Crystal record: NbAgCu4 (F-43m)

This crystal was derived from TiAgCu4 (F-43m) by replacing Ti by Nb.

Structure relaxed by r2SCAN in our DFT code. Relaxed separately: the hybrid HSE06 (our DFT code), PBEsol (our DFT code) and the machine-learned potential PET-OMAD-S.

Computing times, on virtual CPUs of a shared AMD EPYC server
Method | k-points | One run
r2SCAN (our DFT code) | 9×9×9 | 44 s on 1 CPU
PBEsol (our DFT code) | 9×9×9 | 27 s on 1 CPU
r2SCAN+SOC (our DFT code) | 9×9×9 | 1.8 min on 1 CPU
r2SCAN-L (VASP) | 9×9×9 | not given
HSE06 (our DFT code) | 7×7×7 | 66 s on 4 CPUs
PET-OMAD-S | n/a | under 1 s on 1 CPU
PBEsol+DMFT (w2dynamics) | 16×16×16 | not given
One run is the wall time to compute the 6-atom cell from scratch, at fixed geometry with those k-points, plus any analysis of its bands, orbitals and charges, which differs between methods. DMFT's k-points and times are for primitive cells, which can have fewer atoms, and one run covers its bands and all the iterations of its loop.

HSE06 tends to make a metal's bands too wide and its moments too large, so a GGA is often nearer to measurement. The density of states is a broadened average over interpolated bands, and can be 20% or more from the value at the Fermi level itself.

Cubic, F-43m (No. 216), with a = 6.833 Å
Nb 4a (0, 0, 0)
Cu 16e (0.125, 0.125, 0.625)
Ag 4c (1/4, 1/4, 1/4)

Property | Method and value
Formation energy (eV/atom) | r2SCAN gives 0.099, HSE06 gives 0.169, PBEsol gives 0.075, PET-OMAD-S gives 0.057
Volume per atom (Å³) | r2SCAN gives 13.30, HSE06 gives 13.56, PBEsol gives 13.08, PET-OMAD-S gives 13.09
Bulk modulus (GPa) | HSE06 gives 149, PBEsol gives 176, PET-OMAD-S gives 157
Density of states at E_F (states/eV per atom) | r2SCAN gives 0.47, HSE06 gives 0.34, PBEsol gives 0.47
Shear modulus (GPa) | HSE06 gives 69, PBEsol gives 79, PET-OMAD-S gives 67
Debye temperature from elasticity (K) | HSE06 gives 379, PBEsol gives 404, PET-OMAD-S gives 372
Highest phonon at Γ (cm⁻¹) | r2SCAN gives 355, HSE06 gives 342, PBEsol gives 364, PET-OMAD-S gives 359

It has no band gap in r2SCAN. It has none in HSE06 either. Dynamical mean-field theory (PBEsol+DMFT in w2dynamics; U = 3 eV and J = 0.48 eV on Nb d) describes the paramagnet at 600 K. Such results depend on U and J. The paramagnet is a Fermi liquid. It has a mass enhancement of 1.1 and no large unscreened d moment.

At 0 K, r2SCAN finds no imaginary vibration at the zone centre. In r2SCAN it is unstable against its elements.